Monoclinic PdPt3Ni4Si8 from first principles

This crystal was modelled from IrPt3Ni4Si8 (Pm; itself made from NiSi by substitution) by replacing Ir by Pd.

How was it computed?
Structure relaxed by PBEsol in the program VASP. Relaxed separately: the machine-learned potential PET-OMat-S.

Computing times, on virtual CPUs of a shared server
Method | k-points | One run
PBEsol (VASP) | 4×9×4 | 3 min on 4 CPUs
r2SCAN (VASP) | 4×9×4 | 6.7 min on 6 CPUs
PET-OMat-S | n/a | under 1 s on 1 CPU
One run is the wall time to compute the 16-atom cell from scratch, at fixed geometry with those k-points, plus any analysis of its bands, orbitals and charges, which differs between methods.

The density of states is a broadened average over interpolated bands, and can be 20% or more from the value at the Fermi level itself. The properties listed below are for a state with no moment on Ni.

Where are the atoms?
The crystal is monoclinic (Pm). Its primitive cell in POSCAR format:
PdPt3Ni4Si8
1.0
-0.6827 0 7.8529
0 -3.4589 0
7.8799 0 0.0179
Si Ni Pd Pt
8 4 1 3
Direct
0.1015 0.5 0.7129
0.8813 0 0.2912
0.7157 0.5 0.6343
0.2988 0 0.3787
0.6337 0.5 0.1896
0.3716 0 0.7991
0.1894 0.5 0.1058
0.7995 0 0.884
0.909 0 0.6031
0.5988 0.5 0.9017
0.0918 0 0.9071
0.9015 0.5 0.0848
0.6064 0 0.4102
0.0873 0.5 0.4031
0.407 0.5 0.5998
0.4067 0 0.0948

What is known of its stability?
At 0 K, PET-OMat-S finds no imaginary vibration in a supercell of 64 atoms.

What does the calculation predict?
Property | PBEsol | PET-OMat-S
Formation energy (eV/atom) | −0.639 | −0.539
Volume per atom (Å³) | 13.38 | 13.76
Bulk modulus (GPa) | n/a | 163
Density of states within 0.4 eV of E_F (states/eV per atom) | 0.28 | n/a

It has no band gap in PBEsol.